Crystal record: CdY2Ag (Fm-3m)

CdY2Ag was modelled from MgY2Ag (Fm-3m) by replacing Mg by Cd.

How was it computed?
Structure relaxed by r2SCAN in the program VASP. Relaxed separately: PBEsol (VASP).

Computing times, on virtual CPUs of a shared Intel Xeon server
Method | k-points | One run
r2SCAN (VASP) | 8×8×8 | not given
PBEsol (VASP) | 8×8×8 | not given
SCAN (GPAW) | 8×8×8 | 3.1 min on 2 CPUs
HSE06 (VASP) | 6×6×6 | not given
HSE12s (VASP) | 6×6×6 | not given
One run is the wall time to compute the 4-atom cell from scratch, at fixed geometry with those k-points, plus any analysis of its bands, orbitals and charges, which differs between methods. HSE06 (VASP) takes its exact exchange from every second k-point along each axis.

The thermal expansion is from quasi-harmonic theory to first order, for the perfect crystal. Against 74 measured crystals, r2SCAN's mean coefficient was typically 10% off, and one time in ten 30% or more. PBEsol's was no worse, at 9% and 21%. The phonons were computed in supercells, with k-meshes of their own and a smearing of 0.3 eV. The learned potential's expansion is only a rough guide: typically 10% off PBEsol's, and at times a third or more. A metal's electrons add a small part, which the learned potential leaves out. The heat capacity is that of harmonic phonons and any free electrons at the static lattice, with the work of expansion. Against 65 measured crystals, the heat capacity in r2SCAN or PBEsol was typically 1.5% off, and one time in ten 5% or more.

What does the calculation predict?
Method | Formation energy (eV/atom) | Volume per atom (Å³) | Mean linear thermal expansion coefficient at 300 K (10⁻⁶/K) | Heat capacity at constant pressure at 300 K (J/(K·mol of atoms))
r2SCAN | −0.373 | 24.96 | 12.8 | 25.4
PBEsol | −0.346 | 24.03 | 12.7 | 25.5

It has no band gap in r2SCAN. It has none in HSE06 or HSE12s either.

What is known of its stability?
At 0 K, r2SCAN finds no imaginary vibration at the zone centre.

Where are the atoms?
The crystal is cubic (Fm-3m). Its primitive cell in JSON:
{"lattice_angstrom": [[0.0, 3.6821, 3.6821], [3.6821, 0.0, 3.6821], [3.6821, 3.6821, 0.0]], "species": ["Cd", "Y", "Y", "Ag"], "fractional": [[0.0, 0.0, 0.0], [0.25, 0.25, 0.25], [0.75, 0.75, 0.75], [0.5, 0.5, 0.5]]}